Relaxed structures from a DFT study of Ce on Si's site in Si3N4 (P63/m)

They can include metastable forms and reference structures, such as a clean host or a free molecule. Learned potentials proposed many of the starting structures, and made any amorphous part.

A periodic cell (CeN48Si35), relaxed in r2SCAN:
84
Lattice="3.8028 -6.5866 5.8122 -7.6055 0 5.8122 -3.8028 -6.5866 -5.8122" pbc="T T T"
N -2.784 -8.754 -2.174
N -2.407 -4.579 -2.188
N -6.301 -6.468 -2.102
Si -4.033 -3.963 -2.05
N -1.238 -11.088 -1.103
Si -3.574 -9.296 -0.73
N -5.147 -8.566 -0.702
N -8.976 -6.821 -0.747
N -1.49 -6.734 -0.745
Si -6.199 -5.46 -0.696
Si -1.581 -5.013 -0.726
N -1.378 -1.95 -0.748
N -4.779 -4.474 -0.604
Ce -0.38 -10.468 0.74
N -7.586 -8.781 0.715
N -2.691 -8.835 0.733
N 0.054 -8.398 0.741
Si -6 -8.111 0.738
Si -8.964 -7.733 0.726
Si -1.417 -7.597 0.735
N -2.379 -4.554 0.745
N -3.784 -2.186 0.722
Si -2.192 -1.502 0.722
N -6.195 -6.397 0.759
Si -3.978 -3.907 0.782
N -3.873 -10.996 2.162
Si -3.585 -9.294 2.193
N -5.162 -8.561 2.186
N -8.966 -6.82 2.207
N -1.51 -6.738 2.214
Si -6.188 -5.444 2.195
Si 1.4 -5.402 2.16
Si -9.11 -5.095 2.207
Si -1.576 -5.019 2.202
N -7.54 -4.387 2.231
N -4.79 -4.431 2.196
N 0.019 -4.368 2.192
Si -7.372 -2.676 2.183
Si 0.225 -2.652 2.178
N -1.362 -1.953 2.182
Si -2.556 -12.096 2.277
N -1.243 -11.101 2.563
Si -7.828 -10.515 3.516
N 1.273 -6.458 3.541
N -6.241 -11.225 3.632
N -2.792 -8.758 3.633
N -0.033 -8.837 3.607
Si 1.564 -8.155 3.592
Si -5.999 -8.112 3.649
Si -1.392 -7.747 3.623
N -6.183 -6.389 3.647
N -2.418 -4.583 3.646
Si -4.002 -3.91 3.62
N -6.575 -2.16 3.629
N -3.79 -2.219 3.603
Si -5.157 -1.171 3.623
N -7.598 -8.803 3.683
Si -8.984 -7.746 3.656
Si -2.204 -1.564 3.656
N -3.742 -10.979 5.036
Si 1.257 -5.508 4.986
N -4.825 -4.362 5.038
Si -5.316 -11.69 5.055
Si -3.575 -9.269 5.085
N -5.151 -8.552 5.092
N -1.402 -6.805 5.082
Si -6.202 -5.389 5.063
Si -1.627 -5.083 5.088
N -7.591 -4.363 5.09
N -0.056 -4.41 5.095
Si -7.387 -2.644 5.08
N -6 -11.302 6.538
N -2.766 -8.774 6.537
Si -5.929 -7.981 6.531
Si -1.374 -7.753 6.533
N -6.057 -6.278 6.509
N 1.432 -6.345 6.536
N -2.469 -4.652 6.522
Si -4.018 -3.899 6.478
N -6.585 -2.142 6.536
N -4.821 -4.377 7.897
N -5.151 -8.554 7.974
N -1.393 -6.802 7.981
Si -1.644 -5.087 7.976

A periodic cell (CeN48Si35, charge +2), relaxed in r2SCAN:
84
Lattice="3.8028 -6.5866 5.8122 -7.6055 0 5.8122 -3.8028 -6.5866 -5.8122" pbc="T T T"
N -2.806 -8.733 -2.174
N -2.352 -4.552 -2.198
Si -1.417 -7.714 -2.146
N -6.349 -6.398 -2.133
N -1.058 -11.25 -0.826
Si -3.617 -9.228 -0.717
N -5.194 -8.522 -0.729
N -9.04 -6.753 -0.713
N -1.446 -6.744 -0.724
Si -6.175 -5.419 -0.723
Si -1.575 -5.021 -0.726
N -4.749 -4.448 -0.749
N -1.366 -1.867 -0.735
Ce -0.051 -12.569 0.698
N -2.818 -8.724 0.726
N 0.008 -8.677 0.704
Si -5.999 -8.075 0.737
Si -8.909 -7.724 0.734
Si -1.427 -7.706 0.72
N -6.201 -6.359 0.736
N -2.386 -4.534 0.721
Si -4.001 -3.925 0.704
N -3.847 -2.2 0.67
Si -2.293 -1.55 0.711
N -7.584 -8.774 0.765
Si -2.55 -12.008 2.245
Si -5.431 -11.629 2.176
N -3.855 -10.929 2.17
Si -3.612 -9.222 2.177
N -5.207 -8.537 2.2
N -9.031 -6.764 2.194
N -1.438 -6.75 2.162
Si -6.163 -5.418 2.186
Si 1.387 -5.393 2.164
Si -9.052 -4.987 2.199
Si -1.589 -5.029 2.172
N -4.772 -4.415 2.165
N -7.494 -4.336 2.217
N 0.003 -4.347 2.163
Si -7.363 -2.621 2.174
Si 0.207 -2.647 2.184
N -1.358 -1.854 2.155
N -1.023 -11.284 2.269
N -0.025 -8.817 3.476
Si -0.195 -10.577 3.552
N -2.787 -8.721 3.613
Si 1.571 -8.094 3.579
Si -1.394 -7.714 3.597
N -6.201 -6.362 3.641
N 1.251 -6.403 3.569
N -2.424 -4.58 3.62
Si -4.009 -3.891 3.621
N -3.814 -2.182 3.608
N -6.591 -2.11 3.637
Si -2.239 -1.494 3.647
Si -5.175 -1.117 3.623
N -6.201 -11.17 3.658
Si -7.823 -10.546 3.708
Si -6.009 -8.082 3.662
N -7.63 -8.78 3.799
Si 1.238 -5.423 5.008
Si -5.259 -11.567 5.071
N -3.7 -10.918 5.06
Si -3.563 -9.207 5.077
N -5.159 -8.538 5.089
N -1.389 -6.774 5.059
Si -6.201 -5.392 5.08
Si -1.632 -5.05 5.077
N -4.822 -4.353 5.075
N -7.588 -4.348 5.099
N -0.063 -4.346 5.081
Si -7.388 -2.644 5.07
N -6.018 -11.188 6.546
N -2.784 -8.708 6.532
Si -5.98 -8.048 6.529
Si -1.398 -7.703 6.523
N 1.321 -6.375 6.529
N -6.129 -6.317 6.526
N -2.456 -4.624 6.532
Si -4.016 -3.908 6.545
N -6.611 -2.058 6.538
N -5.156 -8.528 7.978
N -1.397 -6.762 7.981
N -4.814 -4.366 8.01

A periodic cell (CeN48Si35, charge +2, atomic moments summing to 1.4 μB), relaxed in r2SCAN:
84
Lattice="3.8028 -6.5866 5.8122 -7.6055 0 5.8122 -3.8028 -6.5866 -5.8122" pbc="T T T"
N -2.803 -8.742 -2.178
N -2.356 -4.542 -2.201
N -6.342 -6.402 -2.137
N -1.053 -11.238 -0.824
Si -3.62 -9.243 -0.731
N -5.188 -8.524 -0.729
N -9.05 -6.744 -0.708
N -1.473 -6.74 -0.734
Si -6.173 -5.427 -0.723
Si -1.583 -5.009 -0.731
N -4.751 -4.452 -0.743
N -1.359 -1.867 -0.731
Ce -0.049 -12.568 0.701
N -2.813 -8.75 0.722
N 0.03 -8.488 0.725
Si -6 -8.084 0.735
Si -8.91 -7.723 0.733
Si -1.519 -7.649 0.722
N -6.201 -6.368 0.734
N -2.39 -4.534 0.722
Si -4.005 -3.922 0.708
N -3.845 -2.199 0.683
Si -2.289 -1.554 0.713
N -7.587 -8.777 0.755
Si -2.545 -12.007 2.246
Si -5.433 -11.631 2.177
N -3.855 -10.939 2.169
Si -3.614 -9.238 2.184
N -5.198 -8.539 2.194
N -9.049 -6.756 2.187
N -1.468 -6.743 2.173
Si -6.165 -5.428 2.183
Si 1.38 -5.397 2.177
Si -9.062 -4.978 2.195
Si -1.595 -5.015 2.179
N -4.776 -4.419 2.168
N 0.001 -4.353 2.161
N -7.496 -4.347 2.216
Si 0.21 -2.652 2.182
Si -7.341 -2.638 2.184
N -1.355 -1.859 2.157
N -1.021 -11.267 2.264
N -0.021 -8.816 3.498
Si -0.2 -10.563 3.562
N -2.774 -8.736 3.61
Si 1.567 -8.103 3.587
Si -1.382 -7.723 3.605
N -6.206 -6.374 3.637
N 1.255 -6.409 3.572
N -2.427 -4.572 3.627
Si -4.013 -3.892 3.624
N -3.814 -2.183 3.618
N -6.577 -2.122 3.645
Si -2.237 -1.5 3.646
Si -5.172 -1.116 3.63
N -6.204 -11.166 3.655
Si -7.829 -10.537 3.694
Si -6.022 -8.098 3.651
Si -9.016 -7.723 3.653
N -7.633 -8.782 3.76
Si 1.244 -5.424 5.006
Si -5.265 -11.558 5.069
N -3.699 -10.929 5.06
Si -3.542 -9.225 5.071
N -5.14 -8.548 5.073
N -1.397 -6.777 5.063
Si -6.213 -5.395 5.063
Si -1.634 -5.055 5.079
N -7.591 -4.355 5.1
N -4.827 -4.37 5.077
N -0.063 -4.355 5.078
Si -7.385 -2.649 5.074
N -6.036 -11.146 6.542
N -2.78 -8.717 6.533
Si -5.871 -8.049 6.531
Si -1.395 -7.705 6.526
N 1.332 -6.375 6.53
N -6.137 -6.342 6.524
N -2.457 -4.623 6.533
Si -4.02 -3.91 6.544
N -6.609 -2.062 6.538
N -5.131 -8.534 7.994
N -1.401 -6.764 7.985
N -4.818 -4.385 7.999

A periodic cell (CeN48Si35, charge -2, atomic moments summing to 1.3 μB), relaxed in r2SCAN:
84
Lattice="3.8028 -6.5866 5.8122 -7.6055 0 5.8122 -3.8028 -6.5866 -5.8122" pbc="T T T"
N -2.806 -8.746 -2.172
N -2.363 -4.556 -2.176
N -6.347 -6.472 -2.134
Si -4.006 -3.99 -2.067
N -1.232 -11.147 -1.191
N -8.984 -6.824 -0.753
N -1.381 -1.975 -0.755
Si -3.585 -9.298 -0.72
N -5.169 -8.566 -0.713
N -1.528 -6.723 -0.745
Si -6.193 -5.461 -0.737
Si -1.565 -5.012 -0.725
N -4.757 -4.503 -0.603
Ce -0.461 -10.379 0.71
N -7.591 -8.767 0.705
N -2.76 -8.774 0.734
Si -6.004 -8.103 0.737
Si -8.972 -7.718 0.734
Si -1.416 -7.601 0.737
N -6.198 -6.39 0.746
N -3.803 -2.22 0.723
Si -2.209 -1.545 0.714
N 0.088 -8.244 0.8
N -2.361 -4.546 0.751
Si -3.976 -3.935 0.778
Si -2.506 -12.064 2.207
N -3.867 -10.995 2.155
Si -3.597 -9.293 2.183
N -5.184 -8.561 2.195
N -8.965 -6.824 2.223
N -1.574 -6.732 2.228
Si -6.194 -5.45 2.195
Si -9.133 -5.09 2.187
Si -1.566 -5.025 2.21
N -4.784 -4.453 2.196
N -7.539 -4.398 2.243
N 0.033 -4.379 2.192
Si -7.373 -2.689 2.186
Si 0.222 -2.66 2.182
N -1.372 -1.979 2.179
N -1.175 -11.203 2.611
Si -7.808 -10.518 3.527
N -6.216 -11.219 3.622
N -2.799 -8.773 3.629
N -0.042 -8.849 3.631
Si 1.547 -8.156 3.583
Si -1.399 -7.761 3.611
N 1.239 -6.47 3.555
N -2.417 -4.574 3.647
Si -3.995 -3.906 3.609
N -6.566 -2.173 3.633
N -3.798 -2.22 3.582
Si -2.217 -1.551 3.643
Si -5.158 -1.166 3.618
N -7.599 -8.797 3.7
Si -6.006 -8.113 3.67
Si -8.992 -7.755 3.681
N -6.173 -6.384 3.658
N -3.741 -10.987 5.03
Si 1.285 -5.485 5.03
N -4.813 -4.337 5.025
Si -5.333 -11.682 5.079
Si -3.579 -9.282 5.081
N -5.135 -8.536 5.103
N -1.434 -6.816 5.08
Si -6.171 -5.386 5.082
Si -1.626 -5.09 5.086
N -7.568 -4.371 5.11
N -0.07 -4.412 5.086
Si -7.386 -2.649 5.081
N -6.003 -11.311 6.54
N -2.764 -8.796 6.538
Si -5.921 -7.95 6.549
Si -1.377 -7.766 6.526
N 1.382 -6.423 6.525
N -5.935 -6.236 6.527
N -2.464 -4.649 6.521
Si -4.006 -3.887 6.471
N -6.59 -2.136 6.539
N -4.803 -4.334 7.888
N -5.126 -8.537 7.985
N -1.421 -6.812 7.97
Si -6.164 -5.394 8.008
Si -1.627 -5.088 7.975

A periodic cell (CeN48Si35, charge -4), relaxed in r2SCAN:
84
Lattice="3.8028 -6.5866 5.8122 -7.6055 0 5.8122 -3.8028 -6.5866 -5.8122" pbc="T T T"
N -2.818 -8.692 -2.189
N -6.286 -6.449 -2.217
N -2.388 -4.593 -2.186
Si -4.022 -3.939 -2.05
N -1.378 -10.862 -1.183
Si -6.174 -5.466 -0.816
Si -3.564 -9.334 -0.734
N -5.156 -8.559 -0.724
N -8.981 -6.806 -0.735
N -1.467 -6.76 -0.74
Si -1.57 -5.046 -0.723
N -1.395 -2.031 -0.742
N -4.719 -4.564 -0.61
Ce -0.428 -10.633 0.728
N -7.591 -8.771 0.698
N -2.73 -8.805 0.731
N 0.076 -8.447 0.733
Si -5.994 -8.1 0.717
Si -8.973 -7.72 0.73
Si -1.373 -7.668 0.738
N -6.209 -6.387 0.718
N -3.771 -2.361 0.746
Si -2.228 -1.474 0.718
N -2.354 -4.643 0.757
Si -3.961 -4.016 0.787
Si -2.491 -12.037 1.942
Si -5.462 -11.676 2.195
N -3.919 -10.991 2.179
Si -3.584 -9.324 2.186
N -5.157 -8.531 2.178
N -8.955 -6.805 2.207
N -1.475 -6.761 2.207
Si -6.19 -5.461 2.185
Si -9.086 -5.07 2.199
Si -1.541 -5.046 2.218
N -4.765 -4.513 2.212
N 0.045 -4.373 2.212
Si -7.331 -2.652 2.166
Si 0.206 -2.65 2.185
N -1.39 -2.012 2.18
Si 1.448 -5.402 2.277
N -7.507 -4.38 2.262
N -1.319 -10.977 2.649
Si -7.84 -10.466 3.54
N -7.575 -8.754 3.62
N -2.806 -8.749 3.62
Si 1.581 -8.107 3.627
Si -1.406 -7.751 3.629
N -2.42 -4.584 3.634
Si -3.995 -3.912 3.614
N -3.813 -2.214 3.607
Si -2.217 -1.529 3.626
Si -5.19 -1.163 3.639
N -6.252 -11.187 3.673
N -0.013 -8.801 3.675
Si -5.976 -8.104 3.655
Si -8.982 -7.744 3.651
N -6.178 -6.383 3.665
N 1.359 -6.424 3.654
N -6.568 -2.203 3.665
N -3.702 -10.963 5.017
N -1.555 -6.81 5.04
N -4.813 -4.372 5.04
Si -5.283 -11.656 5.072
Si -3.524 -9.242 5.113
N -5.12 -8.525 5.104
Si -6.185 -5.408 5.109
Si -1.618 -5.094 5.086
N -7.58 -4.391 5.119
N -0.08 -4.417 5.091
Si -7.405 -2.667 5.095
Si 1.371 -5.471 5.347
N -5.905 -11.251 6.545
N -2.688 -8.765 6.548
Si -1.121 -7.645 6.548
N -2.469 -4.643 6.527
Si -4.002 -3.896 6.478
N -6.579 -2.158 6.543
Si -5.944 -8 6.558
N 0.522 -6.669 6.558
N -6.034 -6.275 6.57
N -4.788 -4.359 7.893
N -5.123 -8.539 7.999
N -1.574 -6.806 8.053

A periodic cell (CeN48Si35, charge -4, atomic moments summing to 1.2 μB), relaxed in r2SCAN:
84
Lattice="3.8028 -6.5866 5.8122 -7.6055 0 5.8122 -3.8028 -6.5866 -5.8122" pbc="T T T"
N -2.845 -8.634 -2.214
N -6.261 -6.449 -2.22
N -2.401 -4.587 -2.193
Si -4.041 -3.902 -2.047
N -1.477 -10.705 -1.206
Si -6.172 -5.466 -0.818
Si -3.508 -9.36 -0.75
N -5.136 -8.58 -0.734
N -8.967 -6.799 -0.744
N -1.447 -6.768 -0.733
Si -1.574 -5.057 -0.73
N -1.386 -1.993 -0.709
N -4.7 -4.608 -0.614
Ce -0.435 -10.75 0.736
N -7.58 -8.766 0.686
N -2.739 -8.801 0.732
N 0.068 -8.519 0.745
Si -5.97 -8.111 0.71
Si -8.951 -7.709 0.726
Si -1.361 -7.704 0.741
N -6.209 -6.391 0.715
Si -2.314 -1.621 0.726
N -2.343 -4.646 0.759
Si -3.971 -4.086 0.794
N -3.827 -2.427 0.759
Si -2.452 -12.054 1.986
N -3.916 -11.02 2.163
Si -3.554 -9.348 2.191
N -5.145 -8.55 2.175
N -8.943 -6.79 2.201
N -1.45 -6.767 2.203
Si -6.2 -5.474 2.189
Si -9.077 -5.058 2.199
Si -1.527 -5.054 2.22
N -4.761 -4.551 2.225
N 0.049 -4.358 2.214
Si -7.336 -2.643 2.167
Si 0.209 -2.632 2.173
N -1.399 -2.007 2.155
Si 1.451 -5.387 2.265
N -7.5 -4.372 2.273
N -1.419 -10.817 2.692
Si -7.869 -10.427 3.545
N -7.57 -8.73 3.595
N -2.835 -8.697 3.633
Si -5.968 -8.107 3.645
Si 1.588 -8.081 3.642
Si -8.98 -7.731 3.642
Si -1.41 -7.74 3.638
N -2.414 -4.59 3.635
Si -3.993 -3.918 3.615
N -3.806 -2.217 3.596
Si -2.203 -1.534 3.63
Si -5.18 -1.161 3.634
N -6.281 -11.194 3.679
N -0.001 -8.767 3.724
N -6.181 -6.387 3.67
N 1.39 -6.394 3.653
N -6.573 -2.185 3.667
N -3.693 -10.953 4.998
N -4.819 -4.37 5.039
Si -5.273 -11.647 5.062
Si -3.534 -9.227 5.117
N -5.137 -8.534 5.109
N -1.546 -6.804 5.056
Si -6.192 -5.412 5.109
Si -1.626 -5.094 5.095
N -7.586 -4.383 5.117
N -0.084 -4.438 5.109
Si -7.397 -2.66 5.1
Si 1.381 -5.457 5.293
N -5.878 -11.246 6.539
Si -1.112 -7.654 6.545
N 0.603 -6.731 6.538
N -2.479 -4.646 6.531
Si -4.003 -3.888 6.474
N -6.57 -2.138 6.537
N -2.701 -8.753 6.552
Si -5.969 -8.02 6.563
N -6.054 -6.283 6.572
N -4.788 -4.351 7.886
N -5.131 -8.535 8.013
N -1.551 -6.807 8.04
Si -1.67 -5.089 8.01

A periodic cell (CeN48Si35, charge -3, atomic moments summing to 0.9 μB), relaxed in r2SCAN:
84
Lattice="3.8028 -6.5866 5.8122 -7.6055 0 5.8122 -3.8028 -6.5866 -5.8122" pbc="T T T"
N -2.338 -4.601 -2.469
N -2.78 -8.734 -2.164
N -6.386 -6.515 -2.072
Si -3.877 -4.025 -1.79
N -1.195 -11.015 -1.016
N -8.986 -6.869 -0.786
N -1.611 -6.639 -0.757
Si -1.853 -4.824 -0.769
Si -3.551 -9.291 -0.709
N -5.143 -8.584 -0.697
Si -6.289 -5.464 -0.686
N -1.359 -1.89 -0.739
N -5.023 -4.407 -0.476
N 0.042 -8.306 0.631
Si -3.825 -3.956 0.627
N -7.58 -8.818 0.678
Si -6.007 -8.127 0.741
Si -8.954 -7.766 0.701
Si -1.42 -7.538 0.707
N -3.754 -2.182 0.747
Si -2.185 -1.476 0.741
N -2.721 -8.783 0.755
N -6.243 -6.434 0.764
N -2.28 -4.592 0.943
Ce -0.332 -10.45 0.986
Si -9.039 -5.143 2.057
N -7.486 -4.392 2.138
N -3.868 -10.999 2.155
Si -3.587 -9.289 2.199
N -5.173 -8.558 2.197
N -8.931 -6.863 2.162
Si -6.118 -5.423 2.165
N -4.7 -4.48 2.167
Si -7.387 -2.682 2.157
Si 0.238 -2.651 2.193
N -1.34 -1.935 2.201
N -1.466 -6.766 2.259
Si -1.509 -5.062 2.321
N 0.066 -4.363 2.27
Si -2.498 -12.058 2.353
N -1.232 -11.133 2.814
N -6.269 -11.245 3.586
Si -7.835 -10.474 3.58
N -0.013 -8.846 3.606
N -2.806 -8.744 3.638
Si 1.557 -8.141 3.596
Si -1.366 -7.792 3.636
N -6.204 -6.354 3.647
N 1.335 -6.431 3.584
Si -3.984 -3.968 3.603
N -3.786 -2.271 3.594
N -6.585 -2.174 3.609
Si -5.144 -1.217 3.595
N -7.6 -8.755 3.652
Si -6.013 -8.076 3.656
Si -8.995 -7.685 3.673
N -2.387 -4.604 3.73
Si -2.216 -1.584 3.666
Si -5.363 -11.731 4.985
N -3.822 -10.993 4.958
Si 1.345 -5.46 5.043
N -4.852 -4.368 5.033
Si -3.586 -9.294 5.076
N -5.143 -8.515 5.088
N -1.378 -6.826 5.095
Si -6.29 -5.344 5.066
Si -1.587 -5.109 5.133
N -0.027 -4.412 5.133
N -7.685 -4.329 5.072
Si -7.406 -2.647 5.072
N -5.979 -11.366 6.441
N -2.786 -8.754 6.524
Si -5.959 -7.935 6.511
Si -1.352 -7.791 6.53
N -6.04 -6.219 6.525
N -2.471 -4.681 6.533
Si -4.024 -3.93 6.476
N -6.583 -2.161 6.532
N 1.47 -6.321 6.589
N -4.8 -4.347 7.927
N -5.159 -8.528 7.956
N -1.399 -6.825 7.973
Si -6.165 -5.384 8.011
Si -1.633 -5.106 7.971

A periodic cell (CeN48Si35, charge -1, atomic moments summing to 0.9 μB), relaxed in r2SCAN:
84
Lattice="3.8028 -6.5866 5.8122 -7.6055 0 5.8122 -3.8028 -6.5866 -5.8122" pbc="T T T"
N -2.799 -8.738 -2.172
N -2.394 -4.575 -2.19
N -6.319 -6.479 -2.105
Si -4.034 -3.973 -2.06
N -1.302 -11.072 -1.168
N -8.972 -6.824 -0.754
Si -3.575 -9.299 -0.725
N -5.154 -8.568 -0.705
N -1.499 -6.734 -0.739
Si -6.181 -5.456 -0.712
Si -1.578 -5.016 -0.728
N -1.376 -1.949 -0.749
N -4.754 -4.488 -0.594
Ce -0.376 -10.519 0.709
N -7.587 -8.774 0.707
N -2.719 -8.815 0.733
Si -6 -8.108 0.737
Si -8.963 -7.721 0.728
Si -1.404 -7.615 0.74
N -2.363 -4.55 0.749
N -3.784 -2.188 0.728
Si -2.193 -1.497 0.72
N 0.058 -8.375 0.764
N -6.192 -6.392 0.754
Si -3.964 -3.91 0.783
N -3.886 -10.997 2.155
Si -3.588 -9.295 2.189
N -5.171 -8.563 2.188
N -8.957 -6.823 2.217
N -1.528 -6.737 2.216
Si -6.178 -5.446 2.197
Si 1.418 -5.398 2.173
Si -9.098 -5.094 2.201
Si -1.566 -5.023 2.207
N -4.778 -4.439 2.194
N 0.028 -4.367 2.197
Si -7.373 -2.68 2.185
Si 0.227 -2.65 2.18
N -1.363 -1.954 2.18
Si -2.553 -12.08 2.276
N -7.522 -4.391 2.252
N -1.275 -11.094 2.605
Si -7.837 -10.516 3.527
N 1.247 -6.473 3.537
N -6.242 -11.228 3.635
N -0.036 -8.842 3.635
N -2.801 -8.747 3.631
Si 1.555 -8.161 3.589
Si -1.391 -7.751 3.619
N -2.419 -4.583 3.646
Si -3.998 -3.911 3.616
N -6.572 -2.16 3.631
N -3.793 -2.223 3.593
Si -5.156 -1.171 3.62
N -7.599 -8.8 3.679
Si -6.002 -8.116 3.656
Si -8.985 -7.749 3.665
N -6.174 -6.389 3.651
Si -2.209 -1.565 3.654
N -3.723 -10.98 5.015
Si 1.248 -5.498 4.978
N -4.824 -4.353 5.03
Si -5.301 -11.687 5.06
Si -3.577 -9.27 5.081
N -5.15 -8.552 5.098
N -1.414 -6.808 5.082
Si -6.194 -5.39 5.071
Si -1.636 -5.087 5.09
N -7.585 -4.364 5.098
N -0.077 -4.411 5.099
Si -7.386 -2.643 5.081
N -5.937 -11.307 6.538
N -2.766 -8.782 6.537
Si -5.949 -7.98 6.539
Si -1.375 -7.757 6.531
N -6.023 -6.266 6.516
N 1.421 -6.348 6.533
N -2.478 -4.656 6.522
Si -4.017 -3.892 6.471
N -6.585 -2.134 6.537
N -4.811 -4.363 7.885
N -5.144 -8.551 7.978
N -1.406 -6.806 7.977
Si -1.651 -5.088 7.978

A periodic cell (CeN48Si35, charge -2, atomic moments summing to 1.3 μB), relaxed in r2SCAN:
84
Lattice="3.8028 -6.5866 5.8122 -7.6055 0 5.8122 -3.8028 -6.5866 -5.8122" pbc="T T T"
N -2.802 -8.716 -2.181
N -2.381 -4.597 -2.178
N -6.301 -6.478 -2.144
Si -4.01 -3.959 -2.062
N -1.36 -10.972 -1.211
N -8.957 -6.822 -0.759
Si -3.563 -9.308 -0.729
N -5.152 -8.571 -0.718
N -1.457 -6.76 -0.732
Si -6.158 -5.455 -0.748
Si -1.563 -5.044 -0.72
N -1.361 -1.978 -0.742
N -4.724 -4.505 -0.592
Ce -0.393 -10.665 0.727
N -7.58 -8.777 0.691
N -2.733 -8.806 0.727
Si -5.99 -8.107 0.726
Si -8.954 -7.719 0.724
Si -1.366 -7.678 0.737
N -6.186 -6.389 0.735
N -3.782 -2.219 0.739
Si -2.191 -1.532 0.719
N 0.072 -8.473 0.754
N -2.35 -4.58 0.757
Si -3.95 -3.938 0.786
N -3.91 -10.999 2.147
Si -2.542 -12.046 2.227
Si -3.576 -9.305 2.179
N -5.16 -8.56 2.177
N -8.946 -6.818 2.208
N -1.474 -6.763 2.206
Si -6.173 -5.454 2.189
Si -9.091 -5.086 2.195
Si -1.546 -5.05 2.207
N -4.77 -4.453 2.194
N 0.043 -4.378 2.201
Si -7.364 -2.685 2.188
Si 0.236 -2.659 2.181
N -1.361 -1.989 2.175
N -7.506 -4.393 2.269
N -1.34 -11.011 2.67
Si -7.83 -10.498 3.521
N -6.249 -11.241 3.63
N -7.581 -8.785 3.628
N -2.802 -8.729 3.626
Si -5.988 -8.117 3.644
Si 1.576 -8.146 3.605
Si -1.374 -7.762 3.62
N 1.29 -6.458 3.571
N -6.159 -6.392 3.647
N -2.422 -4.619 3.637
Si -3.992 -3.926 3.614
N -6.559 -2.171 3.636
N -3.784 -2.236 3.594
Si -2.201 -1.563 3.641
Si -5.144 -1.177 3.621
N -0.007 -8.827 3.675
Si -8.971 -7.75 3.655
N -3.701 -10.981 4.986
Si 1.267 -5.459 5.023
N -4.82 -4.369 5.028
Si -5.288 -11.679 5.056
Si -3.568 -9.272 5.071
N -5.136 -8.548 5.088
N -1.413 -6.823 5.086
Si -6.187 -5.412 5.081
Si -1.636 -5.105 5.088
N -7.573 -4.381 5.108
N -0.096 -4.413 5.093
Si -7.372 -2.66 5.084
N -5.875 -11.258 6.531
N -2.758 -8.795 6.536
Si -5.956 -8.025 6.54
Si -1.363 -7.775 6.53
N 1.407 -6.397 6.53
N -6.039 -6.297 6.527
N -2.484 -4.674 6.514
Si -4.012 -3.895 6.464
N -6.567 -2.149 6.537
N -4.798 -4.371 7.873
N -5.125 -8.542 7.991
N -1.41 -6.822 7.975
Si -6.169 -5.409 8.001
Si -1.659 -5.101 7.972

A periodic cell (CeN48Si35, charge -3, atomic moments summing to 0.8 μB), relaxed in r2SCAN:
84
Lattice="3.8028 -6.5866 5.8122 -7.6055 0 5.8122 -3.8028 -6.5866 -5.8122" pbc="T T T"
Si -3.989 -4.155 -2.328
N -2.782 -8.715 -2.173
N -6.282 -6.431 -2.157
N -2.173 -4.415 -2.077
N -1.3 -11.062 -1.15
N -8.963 -6.794 -0.758
Si -6.155 -5.413 -0.753
Si -3.57 -9.269 -0.72
N -5.158 -8.552 -0.728
N -1.446 -6.722 -0.731
Si -1.482 -4.999 -0.684
N -4.685 -4.539 -0.71
N -1.34 -1.915 -0.735
N -2.728 -8.777 0.704
N -7.571 -8.749 0.696
N 0.059 -8.45 0.715
Si -8.939 -7.68 0.738
Si -1.381 -7.647 0.732
N -6.178 -6.379 0.721
Si -3.935 -3.93 0.68
N -3.764 -2.19 0.706
Si -2.178 -1.475 0.717
Si -5.95 -8.106 0.758
N -2.326 -4.55 0.761
Ce -0.47 -10.606 0.854
N -4.079 -11.065 2.074
N -4.755 -4.42 2.131
Si -3.364 -9.474 2.248
N -5.111 -8.596 2.176
N -8.949 -6.781 2.22
N -1.449 -6.743 2.206
Si -6.168 -5.431 2.165
Si -9.155 -5.036 2.237
Si -1.546 -5.037 2.208
N -7.506 -4.385 2.229
N 0.044 -4.358 2.209
Si -7.368 -2.684 2.186
Si 0.246 -2.635 2.185
N -1.352 -1.95 2.175
Si -2.67 -12.013 2.261
N -1.883 -10.559 2.616
Si -7.865 -10.483 3.539
N 1.273 -6.484 3.539
N -6.306 -11.255 3.643
N -0.032 -8.885 3.603
N -7.584 -8.774 3.633
Si 1.542 -8.207 3.591
Si -5.956 -8.126 3.609
Si -1.353 -7.767 3.627
N -6.131 -6.381 3.628
N -2.417 -4.597 3.634
Si -3.985 -3.897 3.568
N -6.564 -2.167 3.642
N -3.779 -2.199 3.58
Si -2.194 -1.527 3.637
Si -5.161 -1.167 3.627
N -2.878 -8.544 3.693
Si -8.962 -7.717 3.661
N -3.719 -10.945 4.982
Si 1.242 -5.485 4.966
N -4.811 -4.329 4.992
Si -5.311 -11.642 5.065
Si -3.583 -9.221 5.078
N -5.173 -8.564 5.094
N -1.347 -6.794 5.093
Si -6.146 -5.403 5.062
Si -1.635 -5.087 5.09
N -0.084 -4.386 5.079
Si -7.363 -2.638 5.098
N -7.494 -4.357 5.175
N -5.938 -11.244 6.535
N -2.762 -8.775 6.538
Si -5.965 -8.022 6.53
Si -1.362 -7.77 6.52
N -6.009 -6.292 6.511
N 1.421 -6.323 6.537
N -2.56 -4.706 6.485
Si -4.041 -3.86 6.451
N -6.559 -2.106 6.547
N -4.83 -4.338 7.877
N -5.127 -8.538 7.975
N -1.461 -6.841 7.976
Si -6.183 -5.412 7.979
Si -1.786 -5.135 7.965
